Relaxed structures: Ca4PAsI2

In Ca4PAsI2, a fraction x of the Ca atoms was replaced by Mg. Every composition used one cell of 8 atoms with 4 of these sites, and the atoms and the lattice relaxed.

Ca4PAsI2 (P2/m), relaxed in LDA (VASP):
{"group": "P2/m", "cell": {"a": 7.329, "b": 4.232, "c": 7.607, "beta": 108.74}, "sites": [["As", "1a", 0, 0, 0], ["Ca", "2m", 0.2722, 0, 0.8051], ["Ca", "2n", 0.2362, 0.5, 0.1964], ["I", "1f", 0, 0.5, 0.5], ["I", "1g", 0.5, 0, 0.5], ["P", "1e", 0.5, 0.5, 0]]}

Ca4PAsI2 (P2/m), relaxed in r2SCAN (our DFT code):
{"group": "P2/m", "cell": {"a": 7.521, "b": 4.342, "c": 7.853, "beta": 108.62}, "sites": [["As", "1a", 0, 0, 0], ["Ca", "2m", 0.2735, 0, 0.8093], ["Ca", "2n", 0.2345, 0.5, 0.1919], ["I", "1f", 0, 0.5, 0.5], ["I", "1g", 0.5, 0, 0.5], ["P", "1e", 0.5, 0.5, 0]]}

Ca4PAsI2 (P2/m), relaxed in HSE06 (VASP):
{"group": "P2/m", "cell": {"a": 7.538, "b": 4.349, "c": 7.878, "beta": 108.61}, "sites": [["As", "1a", 0, 0, 0], ["Ca", "2m", 0.2739, 0, 0.8102], ["Ca", "2n", 0.2345, 0.5, 0.1909], ["I", "1f", 0, 0.5, 0.5], ["I", "1g", 0.5, 0, 0.5], ["P", "1e", 0.5, 0.5, 0]]}

Ca4PAsI2 (P2/m), relaxed in HISS+SOC (our DFT code):
{"group": "P2/m", "cell": {"a": 7.536, "b": 4.348, "c": 7.873, "beta": 108.62}, "sites": [["As", "1a", 0, 0, 0], ["Ca", "2m", 0.2741, 0, 0.8107], ["Ca", "2n", 0.2344, 0.5, 0.1904], ["I", "1f", 0, 0.5, 0.5], ["I", "1g", 0.5, 0, 0.5], ["P", "1e", 0.5, 0.5, 0]]}

Ca3MgPAsI2 (Pm), relaxed in LDA (VASP):
{"group": "Pm", "cell": {"a": 7.227, "b": 4.177, "c": 7.567, "beta": 107.86}, "sites": [["As", "1a", 0.9978, 0, 0.9849], ["Ca", "1a", 0.7346, 0, 0.196], ["Ca", "1b", 0.2283, 0.5, 0.1946], ["Ca", "1b", 0.7597, 0.5, 0.7826], ["I", "1a", 0.4885, 0, 0.4931], ["I", "1b", 0.9952, 0.5, 0.4886], ["Mg", "1a", 0.2978, 0, 0.8673], ["P", "1b", 0.4982, 0.5, 0.9928]]}

Ca3MgPAsI2 (Pm), relaxed in HSE06 (VASP):
{"group": "Pm", "cell": {"a": 7.41, "b": 4.273, "c": 7.855, "beta": 107.33}, "sites": [["As", "1a", 0.0004, 0, 0.9841], ["Ca", "1a", 0.7349, 0, 0.1926], ["Ca", "1b", 0.226, 0.5, 0.1934], ["Ca", "1b", 0.763, 0.5, 0.7866], ["I", "1a", 0.4905, 0, 0.491], ["I", "1b", 0.9865, 0.5, 0.4798], ["Mg", "1a", 0.3027, 0, 0.8813], ["P", "1b", 0.4959, 0.5, 0.9912]]}

Ca3MgPAsI2 (Pm), relaxed in HISS+SOC (our DFT code):
{"group": "Pm", "cell": {"a": 7.402, "b": 4.268, "c": 7.849, "beta": 107.37}, "sites": [["As", "1a", 0.001, 0, 0.9845], ["Ca", "1a", 0.7347, 0, 0.192], ["Ca", "1b", 0.2263, 0.5, 0.1933], ["Ca", "1b", 0.7633, 0.5, 0.7875], ["I", "1a", 0.4906, 0, 0.4913], ["I", "1b", 0.987, 0.5, 0.4804], ["Mg", "1a", 0.3019, 0, 0.8797], ["P", "1b", 0.4953, 0.5, 0.9911]]}

Ca2Mg2PAsI2 (P2/m), unstable to distortion according to a learned potential, relaxed in LDA (VASP):
{"group": "P2/m", "cell": {"a": 7.143, "b": 4.118, "c": 7.541, "beta": 109.64}, "sites": [["As", "1a", 0, 0, 0], ["Ca", "2m", 0.2694, 0, 0.7877], ["I", "1f", 0, 0.5, 0.5], ["I", "1g", 0.5, 0, 0.5], ["Mg", "2n", 0.231, 0.5, 0.147], ["P", "1e", 0.5, 0.5, 0]]}

Ca2Mg2PAsI2 (P2/m), unstable to distortion according to a learned potential, relaxed in r2SCAN (our DFT code):
{"group": "P2/m", "cell": {"a": 7.285, "b": 4.201, "c": 7.799, "beta": 109.43}, "sites": [["As", "1a", 0, 0, 0], ["Ca", "2m", 0.2713, 0, 0.7864], ["I", "1f", 0, 0.5, 0.5], ["I", "1g", 0.5, 0, 0.5], ["Mg", "2n", 0.2282, 0.5, 0.1355], ["P", "1e", 0.5, 0.5, 0]]}

Ca2Mg2PAsI2 (P2/m), unstable to distortion according to a learned potential, relaxed in HSE06 (VASP):
{"group": "P2/m", "cell": {"a": 7.284, "b": 4.2, "c": 7.808, "beta": 109.44}, "sites": [["As", "1a", 0, 0, 0], ["Ca", "2m", 0.2717, 0, 0.7861], ["I", "1f", 0, 0.5, 0.5], ["I", "1g", 0.5, 0, 0.5], ["Mg", "2n", 0.2283, 0.5, 0.1345], ["P", "1e", 0.5, 0.5, 0]]}

Ca2Mg2PAsI2 (P2/m), unstable to distortion according to a learned potential, relaxed in HISS+SOC (our DFT code):
{"group": "P2/m", "cell": {"a": 7.273, "b": 4.195, "c": 7.807, "beta": 109.35}, "sites": [["As", "1a", 0, 0, 0], ["Ca", "2m", 0.272, 0, 0.7864], ["I", "1f", 0, 0.5, 0.5], ["I", "1g", 0.5, 0, 0.5], ["Mg", "2n", 0.2282, 0.5, 0.1346], ["P", "1e", 0.5, 0.5, 0]]}

CaMg3PAsI2 (Pm), relaxed in LDA (VASP):
{"group": "Pm", "cell": {"a": 7.006, "b": 4.063, "c": 7.277, "beta": 108.53}, "sites": [["As", "1a", 0.9983, 0, 0.0155], ["Ca", "1a", 0.2663, 0, 0.791], ["I", "1a", 0.5142, 0, 0.4993], ["I", "1b", 0.9984, 0.5, 0.4927], ["Mg", "1a", 0.7103, 0, 0.1729], ["Mg", "1b", 0.2321, 0.5, 0.1738], ["Mg", "1b", 0.775, 0.5, 0.8435], ["P", "1b", 0.5055, 0.5, 0.0113]]}

Mg4PAsI2 (P2/m), relaxed in LDA (VASP):
{"group": "P2/m", "cell": {"a": 6.905, "b": 3.989, "c": 7.104, "beta": 108.87}, "sites": [["As", "1a", 0, 0, 0], ["I", "1f", 0, 0.5, 0.5], ["I", "1g", 0.5, 0, 0.5], ["Mg", "2m", 0.2793, 0, 0.8232], ["Mg", "2n", 0.2306, 0.5, 0.177], ["P", "1e", 0.5, 0.5, 0]]}

Mg4PAsI2 (P2/m), relaxed in r2SCAN (our DFT code):
{"group": "P2/m", "cell": {"a": 7.005, "b": 4.045, "c": 7.27, "beta": 108.73}, "sites": [["As", "1a", 0, 0, 0], ["I", "1f", 0, 0.5, 0.5], ["I", "1g", 0.5, 0, 0.5], ["Mg", "2m", 0.28, 0, 0.8262], ["Mg", "2n", 0.2294, 0.5, 0.1735], ["P", "1e", 0.5, 0.5, 0]]}

Mg4PAsI2 (P2/m), relaxed in HSE06 (VASP):
{"group": "P2/m", "cell": {"a": 6.991, "b": 4.031, "c": 7.244, "beta": 108.88}, "sites": [["As", "1a", 0, 0, 0], ["I", "1f", 0, 0.5, 0.5], ["I", "1g", 0.5, 0, 0.5], ["Mg", "2m", 0.2796, 0, 0.8257], ["Mg", "2n", 0.2303, 0.5, 0.1741], ["P", "1e", 0.5, 0.5, 0]]}

Mg4PAsI2 (P2/m), relaxed in HISS+SOC (our DFT code):
{"group": "P2/m", "cell": {"a": 6.989, "b": 4.028, "c": 7.27, "beta": 108.85}, "sites": [["As", "1a", 0, 0, 0], ["I", "1f", 0, 0.5, 0.5], ["I", "1g", 0.5, 0, 0.5], ["Mg", "2m", 0.2796, 0, 0.8263], ["Mg", "2n", 0.2302, 0.5, 0.1734], ["P", "1e", 0.5, 0.5, 0]]}
